Crystal record: CsZnAlP2 (C2/m)

This crystal was derived from CsCdInP2 (C2/m) by replacing In by Al, then replacing Cd by Zn.

How was it computed?
Structure relaxed by r2SCAN in the program VASP. Relaxed separately: the hybrid HSE06 (VASP) and PBEsol (VASP).

Computing times, on virtual CPUs of a shared Intel Xeon server
Method | k-points | One run
r2SCAN (VASP) | 7×7×3 | not given
r2SCAN (GPAW) | 7×7×3 | 20 min on 8 CPUs
PBEsol (VASP) | 7×7×3 | not given
HLE17 (VASP) | 7×7×3 | not given
HSE06 (VASP) | 4×4×2 | not given
HSEsol (VASP) | 4×4×2 | not given
One run is the wall time to compute the 10-atom cell from scratch, at fixed geometry with those k-points, plus any analysis of its bands, orbitals and charges, which differs between methods. Semilocal runs correct the energies, forces and stresses of HSE06 (VASP) for a coarse k-mesh, and a single run's time leaves them out.

The formation energy's elemental references include orthorhombic P. The HSE06 k-mesh is coarse, which can put its gap about 0.1 eV off.

Where are the atoms?
The crystal is monoclinic (C2/m). Its primitive cell in JSON:
{"lattice_angstrom": [[6.5347, -1.9977, 0.0284], [6.5347, 1.9977, 0.0284], [-1.4769, 0.0, 9.9083]], "species": ["P", "P", "P", "P", "Zn", "Zn", "Al", "Al", "Cs", "Cs"], "fractional": [[0.1135, 0.1135, 0.7733], [0.8865, 0.8865, 0.2267], [0.3747, 0.3747, 0.5605], [0.6253, 0.6253, 0.4395], [0.1815, 0.1815, 0.561], [0.8185, 0.8185, 0.439], [0.4471, 0.4471, 0.3441], [0.5529, 0.5529, 0.6559], [0.1521, 0.1521, 0.1479], [0.8479, 0.8479, 0.8521]]}

What is known of its stability?
At 0 K, PBEsol finds it unstable against strain.

What does the calculation predict?
Property | r2SCAN | HSE06 | PBEsol
Band gap (eV) | 1.67 | 2.09 | 1.24
Formation energy (eV/atom) | −0.615 | −0.566 | −0.489
Volume per atom (Å³) | 25.89 | 26.06 | 25.19
Harmonic-mean electron mass (m_e) | 0.367 | n/a | 0.358
Highest TO phonon at Γ (cm⁻¹) | n/a | n/a | 421

In r2SCAN the gap is indirect; the valence edge is mainly P p; the conduction edge is mainly Zn s and Al s.